Relaxed structures: NbW5CN5

In NbW5CN5, a fraction x of the W atoms was replaced by Mo. Every composition used one cell of 12 atoms with 5 of these sites, and the atoms and the lattice relaxed.

NbW5CN5 (Pm), relaxed in PBEsol:
{"group": "Pm", "cell": {"a": 4.981, "b": 2.872, "c": 8.543, "beta": 90.03}, "sites": [["C", "1b", 0.8383, 0.5, 0.3357], ["N", "1a", 0.3311, 0, 0.9955], ["N", "1a", 0.3312, 0, 0.3374], ["N", "1a", 0.3344, 0, 0.6657], ["N", "1b", 0.8321, 0.5, 0.6672], ["N", "1b", 0.8342, 0.5, 0.9986], ["Nb", "1b", 0.499, 0.5, 0.1666], ["W", "1a", 0.9972, 0, 0.8334], ["W", "1a", 0.9992, 0, 0.4996], ["W", "1a", 0.9993, 0, 0.1689], ["W", "1b", 0.5004, 0.5, 0.8322], ["W", "1b", 0.5036, 0.5, 0.4992]]}

NbW5CN5 (Pm), relaxed in HSE06:
{"group": "Pm", "cell": {"a": 4.981, "b": 2.872, "c": 8.533, "beta": 90.07}, "sites": [["C", "1b", 0.8388, 0.5, 0.3357], ["N", "1a", 0.3309, 0, 0.9956], ["N", "1a", 0.3312, 0, 0.3375], ["N", "1a", 0.3337, 0, 0.6658], ["N", "1b", 0.8331, 0.5, 0.6665], ["N", "1b", 0.8343, 0.5, 0.9988], ["Nb", "1b", 0.4993, 0.5, 0.1667], ["W", "1a", 0.9939, 0, 0.8338], ["W", "1a", 0.9978, 0, 0.4993], ["W", "1a", 0.9989, 0, 0.1692], ["W", "1b", 0.5026, 0.5, 0.8319], ["W", "1b", 0.5055, 0.5, 0.4993]]}

NbMoW4CN5 (Pm), relaxed in PBEsol:
{"group": "Pm", "cell": {"a": 4.982, "b": 2.871, "c": 8.525, "beta": 90.04}, "sites": [["C", "1b", 0.838, 0.5, 0.3356], ["Mo", "1a", 0.9973, 0, 0.8336], ["N", "1a", 0.3301, 0, 0.3377], ["N", "1a", 0.3346, 0, 0.9952], ["N", "1a", 0.3376, 0, 0.6654], ["N", "1b", 0.8293, 0.5, 0.6635], ["N", "1b", 0.8326, 0.5, 0.0021], ["Nb", "1b", 0.4993, 0.5, 0.1668], ["W", "1a", 0.998, 0, 0.1677], ["W", "1a", 0.9983, 0, 0.5007], ["W", "1b", 0.5012, 0.5, 0.8324], ["W", "1b", 0.5037, 0.5, 0.4991]]}

NbMo3W2CN5 (Pm), relaxed in PBEsol:
{"group": "Pm", "cell": {"a": 4.976, "b": 2.873, "c": 8.49, "beta": 90.11}, "sites": [["C", "1b", 0.8394, 0.5, 0.6635], ["Mo", "1a", 0.9976, 0, 0.1651], ["Mo", "1a", 0.9982, 0, 0.8324], ["Mo", "1b", 0.5052, 0.5, 0.5008], ["N", "1a", 0.3297, 0, 0.6636], ["N", "1a", 0.3334, 0, 0.3302], ["N", "1a", 0.3372, 0, 0.0054], ["N", "1b", 0.8294, 0.5, 0.0022], ["N", "1b", 0.8321, 0.5, 0.3361], ["Nb", "1b", 0.4985, 0.5, 0.8323], ["W", "1a", 0.9989, 0, 0.4996], ["W", "1b", 0.5003, 0.5, 0.1687]]}

NbMo3W2CN5 (Pm), relaxed in HSE06:
{"group": "Pm", "cell": {"a": 4.974, "b": 2.872, "c": 8.475, "beta": 90.13}, "sites": [["C", "1b", 0.8404, 0.5, 0.6635], ["Mo", "1a", 0.9964, 0, 0.1645], ["Mo", "1a", 0.9983, 0, 0.8324], ["Mo", "1b", 0.507, 0.5, 0.5009], ["N", "1a", 0.3303, 0, 0.6637], ["N", "1a", 0.3321, 0, 0.3296], ["N", "1a", 0.3375, 0, 0.0051], ["N", "1b", 0.8294, 0.5, 0.0026], ["N", "1b", 0.8321, 0.5, 0.3369], ["Nb", "1b", 0.499, 0.5, 0.8321], ["W", "1a", 0.9972, 0, 0.4998], ["W", "1b", 0.5003, 0.5, 0.1691]]}

NbMo4WCN5 (Pm), relaxed in PBEsol:
{"group": "Pm", "cell": {"a": 4.975, "b": 2.874, "c": 8.468, "beta": 90.12}, "sites": [["C", "1b", 0.8387, 0.5, 0.6633], ["Mo", "1a", 0.9975, 0, 0.1654], ["Mo", "1a", 0.9994, 0, 0.8325], ["Mo", "1b", 0.5, 0.5, 0.1687], ["Mo", "1b", 0.5038, 0.5, 0.4995], ["N", "1a", 0.3304, 0, 0.6635], ["N", "1a", 0.3316, 0, 0.3334], ["N", "1a", 0.3331, 0, 0.0027], ["N", "1b", 0.832, 0.5, 0.0018], ["N", "1b", 0.8351, 0.5, 0.336], ["Nb", "1b", 0.4982, 0.5, 0.8334], ["W", "1a", 0.0003, 0, 0.4997]]}

NbMo4WCN5 (Pm), relaxed in HSE06:
{"group": "Pm", "cell": {"a": 4.971, "b": 2.873, "c": 8.451, "beta": 90.12}, "sites": [["C", "1b", 0.8392, 0.5, 0.6632], ["Mo", "1a", 0.9956, 0, 0.1648], ["Mo", "1a", 0.9994, 0, 0.8323], ["Mo", "1b", 0.501, 0.5, 0.169], ["Mo", "1b", 0.5051, 0.5, 0.4993], ["N", "1a", 0.3306, 0, 0.333], ["N", "1a", 0.3307, 0, 0.6635], ["N", "1a", 0.3331, 0, 0.0023], ["N", "1b", 0.8323, 0.5, 0.0025], ["N", "1b", 0.8355, 0.5, 0.3367], ["Nb", "1b", 0.4982, 0.5, 0.8335], ["W", "1a", 0.9993, 0, 0.4999]]}

NbMo5CN5 (Pm), relaxed in PBEsol:
{"group": "Pm", "cell": {"a": 4.974, "b": 2.871, "c": 8.453, "beta": 90.03}, "sites": [["C", "1b", 0.8376, 0.5, 0.6639], ["Mo", "1a", 0.9964, 0, 0.1667], ["Mo", "1a", 0.999, 0, 0.8321], ["Mo", "1a", 0.9995, 0, 0.4996], ["Mo", "1b", 0.5012, 0.5, 0.1686], ["Mo", "1b", 0.5032, 0.5, 0.4997], ["N", "1a", 0.3322, 0, 0.6642], ["N", "1a", 0.3327, 0, 0.0037], ["N", "1a", 0.3339, 0, 0.3337], ["N", "1b", 0.8328, 0.5, 0.3329], ["N", "1b", 0.8329, 0.5, 0.0014], ["Nb", "1b", 0.4986, 0.5, 0.8335]]}

NbMo5CN5 (Pm), relaxed in HSE06:
{"group": "Pm", "cell": {"a": 4.97, "b": 2.869, "c": 8.436, "beta": 90.04}, "sites": [["C", "1b", 0.8383, 0.5, 0.6636], ["Mo", "1a", 0.9945, 0, 0.1664], ["Mo", "1a", 0.9982, 0, 0.4998], ["Mo", "1a", 0.9988, 0, 0.8319], ["Mo", "1b", 0.5024, 0.5, 0.1688], ["Mo", "1b", 0.5045, 0.5, 0.4995], ["N", "1a", 0.3322, 0, 0.6641], ["N", "1a", 0.3328, 0, 0.0035], ["N", "1a", 0.3328, 0, 0.3336], ["N", "1b", 0.8333, 0.5, 0.3335], ["N", "1b", 0.8334, 0.5, 0.002], ["Nb", "1b", 0.4988, 0.5, 0.8334]]}
